Relaxed structures: Na3PS2Se2

The S and Se atoms of Na3PS2Se2 were arranged in different patterns on the sites that they share. All patterns used one cell of 16 atoms with 8 of these sites, and the atoms and the lattice relaxed.

Na3PS2Se2 (Fmm2), relaxed in PBEsol (VASP):
{"group": "Fmm2", "cell": {"a": 9.578, "b": 10.406, "c": 7.17}, "sites": [["Na", "4a", 0, 0, 0.9777], ["Na", "8b", 0.25, 0.25, 0.049], ["P", "4a", 0, 0, 0.4908], ["S", "8d", 0.1749, 0, 0.6548], ["Se", "8c", 0, 0.177, 0.312]]}

Na3PS2Se2 (Cc), P1 order, relaxed in PBEsol (VASP) (doubtful: the cells may differ in a second way, such as a distortion that only some of them made, so their differences needn't come from the stated change):
{"group": "Cc", "cell": {"a": 10.106, "b": 9.965, "c": 7.104, "beta": 92.81}, "sites": [["Na", "4a", 0.0086, 0.0047, 0.0504], ["Na", "4a", 0.2257, 0.2668, 0.4975], ["Na", "4a", 0.4803, 0.0317, 0.4682], ["P", "4a", 0.2543, 0.2438, 0.9965], ["S", "4a", 0.0851, 0.2274, 0.8261], ["S", "4a", 0.2676, 0.0822, 0.176], ["Se", "4a", 0.246, 0.4318, 0.1654], ["Se", "4a", 0.4324, 0.2483, 0.8198]]}
